Crystal record: Hg2Zn3Se3STe (Pm)

This crystal was built from Hg2Zn3Se4Te (R3m; itself made from ZnSe by substitution) by replacing 25% of the Se by S in an ordered pattern.

r2SCAN: meta-GGA DFT (VASP), gave the structure
HSE06: hybrid DFT (VASP), at the r2SCAN geometry

Computing times, on virtual CPUs of a shared Intel Xeon server
Method | k-points | One run
r2SCAN (VASP) | 5×3×1 | not given
r2SCAN (GPAW) | 5×3×1 | 27 min on 8 CPUs
OFR2 (VASP) | 5×3×1 | not given
revPBE0 (VASP) | 3×2×1 | not given
HSE06 (VASP) | 3×2×1 | not given
One run is the wall time to compute the 20-atom cell from scratch, at fixed geometry with those k-points, plus any analysis of its bands, orbitals and charges, which differs between methods.

Spin-orbit coupling is left out of the properties listed below, though the crystal holds Hg and Te. The formation energy's elemental references include the S8 molecule.

The crystal is monoclinic (Pm). Its primitive cell in extended XYZ format, in Å:
20
Lattice="4.1776 0 0 0 -7.2214 -0.0054 0 2.3944 -17.1536" pbc="T T T"
Zn 0 -4.831 -16.986
Zn 2.089 -1.231 -16.997
Zn 2.089 1.11 -13.801
Zn 0 -2.378 -13.794
Zn 2.089 -6.027 -3.482
Zn 0 -2.401 -3.393
Se 2.089 1.174 -16.252
Se 0 -2.421 -16.248
Se 2.089 -3.644 -13.104
Se 0 -4.851 -9.396
Se 2.089 -1.156 -9.486
Se 0 -2.392 -5.824
S 0 -0.027 -13.169
S 2.089 -6.016 -5.795
Te 0 0.015 -2.466
Te 2.089 -3.627 -2.474
Hg 0 0.024 -10.623
Hg 2.089 -3.612 -10.445
Hg 0 -4.869 -6.739
Hg 2.089 -1.126 -6.849

Band gap (eV): r2SCAN gives 0.18, HSE06 gives 0.68
Formation energy (eV/atom): r2SCAN gives −0.515
Volume per atom (Å³): r2SCAN gives 25.88

The r2SCAN gap is so narrow that the bands may be crossed or inverted. revPBE0 typically makes a semiconductor's gap 0.6 eV too wide. The hybrid revPBE0 in the program VASP disagrees on the band gap, giving 1.37 eV. mBJ in the program VASP has no result, as it failed a test of convergence.

At 0 K, the machine-learned potential PET-OMAD-S finds no imaginary vibration in a supercell of 40 atoms.